Computed properties of CaIn2Ge2 (P-3m1)

The starting structure is a calculated one from the Alexandria database (agm002141398).

r2SCAN: meta-GGA DFT (our DFT code), gave the structure
PBEsol: plane-wave DFT (our DFT code), relaxed for itself
PET-OMat-S: machine-learned potential, relaxed for itself

Computing times, on virtual CPUs of a shared AMD EPYC server
Method | k-points | One run
r2SCAN (our DFT code) | 10×10×5 | 35 s on 1 CPU
r2SCAN (VASP) | 10×10×5 | not given
PBEsol (our DFT code) | 10×10×5 | 23 s on 1 CPU
TM (VASP) | 10×10×5 | not given
r2SCAN+D3(BJ)-ATM (our DFT code) | 10×10×5 | 2.8 min on 1 CPU
HSE06 (our DFT code) | 10×10×5 | 2.1 min on 8 CPUs
PET-OMat-S | n/a | under 1 s on 1 CPU
One run is the wall time to compute the 5-atom cell from scratch, at fixed geometry with those k-points, plus any analysis of its bands, orbitals and charges, which differs between methods.

The density of states is a broadened average over interpolated bands, and can be 20% or more from the value at the Fermi level itself.

Formation energy (eV/atom): r2SCAN gives −0.367, PBEsol gives −0.297, PET-OMat-S gives −0.260
Volume per atom (Å³): r2SCAN gives 25.07, PBEsol gives 24.42, PET-OMat-S gives 25.88
Bulk modulus (GPa): PBEsol gives 50, PET-OMat-S gives 38
Density of states at E_F (states/eV per atom): r2SCAN gives 0.10, PBEsol gives 0.15
Shear modulus (GPa): PBEsol gives 27, PET-OMat-S gives 20
Debye temperature from elasticity (K): PBEsol gives 251, PET-OMat-S gives 216
Highest phonon at Γ (cm⁻¹): PBEsol gives 189, PET-OMat-S gives 172

It has no band gap in r2SCAN, and the states at the Fermi level are mainly Ge p and In s. It has none in HSE06 either.

At 0 K, PBEsol finds no imaginary vibration at the zone centre.

The crystal is trigonal, P-3m1 (No. 164), with a = 4.440 Å, c = 7.341 Å. Its sites are Ca 1a (0, 0, 0); Ge 2d (2/3, 1/3, 0.239); In 2d (1/3, 2/3, 0.360).